Relaxed structures: PbGe3O8

One point defect at a time was put into PbGe3O8: O vacancy (site 1 of 3); Ge vacancy (site 1 of 2); Ge vacancy (site 2 of 2). The perfect cell has 24 atoms. Its lattice was held, and the atoms relaxed.

A neutral O vacancy (site 1 of 3) in PbGe3O8 (Immm), 24-atom cell, relaxed in PBEsol (VASP):
23
Lattice="-6.0438 0 0 0 -6.3996 0 0 0 6.5656" pbc="T T T"
O -4.34 -4.544 0
O -1.657 -4.523 0
Pb -6.014 -3.278 0
Ge -2.998 -3.224 0
O -4.364 -1.963 0
O -1.624 -1.966 0
Ge -4.447 -0.065 0
Ge -1.56 -0.049 0
O -3.007 -0.074 1.221
O -0.007 -0.035 1.235
O -5.881 -3.272 2.126
O -2.986 -3.245 2.056
Pb -3.456 -5.656 3.283
O -1.306 -5.126 3.283
Ge -1.368 -3.209 3.283
Ge -4.421 -2.878 3.283
O -1.552 -1.397 3.283
O -4.707 -1.132 3.283
Ge -0.264 -0.228 3.283
O -5.881 -3.272 4.44
O -2.986 -3.245 4.51
O -3.007 -0.074 5.344
O -0.007 -0.035 5.331

A neutral Ge vacancy (site 1 of 2) in PbGe3O8 (Immm), 24-atom cell, spin-polarized, relaxed in PBEsol (VASP):
{"group": "Pmmm", "cell": {"a": 6.044, "b": 6.4, "c": 6.566}, "sites": [["Ge", "1f", 0.5, 0.5, 0], ["Ge", "2i", 0.2574, 0, 0], ["Ge", "2l", 0.2524, 0.5, 0.5], ["O", "2q", 0, 0, 0.1667], ["O", "2r", 0, 0.5, 0.3215], ["O", "2s", 0.5, 0, 0.1789], ["O", "2t", 0.5, 0.5, 0.3051], ["O", "4y", 0.2766, 0.298, 0], ["O", "4z", 0.2373, 0.2182, 0.5], ["Pb", "1d", 0.5, 0, 0.5], ["Pb", "1e", 0, 0.5, 0]]}

A neutral Ge vacancy (site 2 of 2) in PbGe3O8 (Immm), 24-atom cell, spin-polarized, relaxed in PBEsol (VASP):
23
Lattice="-6.0438 0 0 0 -6.3996 0 0 0 6.5656" pbc="T T T"
O -4.449 -4.516 0.012
Pb -0.153 -3.303 0.042
O -1.855 -4.493 0.088
O -4.524 -1.956 0.056
O -2.932 -0.055 0.842
O -5.682 -6.293 1.484
O -3.025 -3.155 2.123
O -6.027 -3.134 2.145
Pb -2.941 -6.361 2.921
O -4.63 -5.073 3.258
O -1.325 -5.085 3.323
Ge -4.524 -3.166 3.316
Ge -1.488 -3.178 3.313
O -1.318 -1.263 3.288
O -4.581 -1.279 3.408
Ge -5.99 -6.393 3.529
O -3.043 -3.229 4.543
O -0.003 -3.185 4.49
O -3.243 -0.206 5.133
O -5.966 -6.346 5.341
Ge -3.137 -3.198 6.513
O -1.829 -1.898 6.547
Ge -4.568 -0.044 6.478
